Relaxed structures: ZnGeN2

Biaxial strain was applied to ZnGeN2 in the (001) plane. Positive strain is tensile. The atoms and the rest of the lattice relaxed, so that the only stress is the imposed one.

ZnGeN2 (Pna21), +4.5% biaxial strain in the (001) plane, relaxed in PBEsol (GPAW):
{"group": "Pna2_1", "cell": {"a": 5.705, "b": 6.709, "c": 5.079}, "sites": [["Ge", "4a", 0.0759, 0.1269, 0.9962], ["N", "4a", 0.0658, 0.11, 0.3668], ["N", "4a", 0.0997, 0.641, 0.3948], ["Zn", "4a", 0.0856, 0.6233, 0.9932]]}

ZnGeN2 (Pna21), +4.5% biaxial strain in the (001) plane, other dimensions held, relaxed in PBEsol (GPAW):
{"group": "Pna2_1", "cell": {"a": 5.705, "b": 6.709, "c": 5.197}, "sites": [["Ge", "4a", 0.0756, 0.1264, 0.9978], ["N", "4a", 0.0655, 0.1098, 0.3633], ["N", "4a", 0.1, 0.6411, 0.3938], ["Zn", "4a", 0.0863, 0.6243, 0.9962]]}
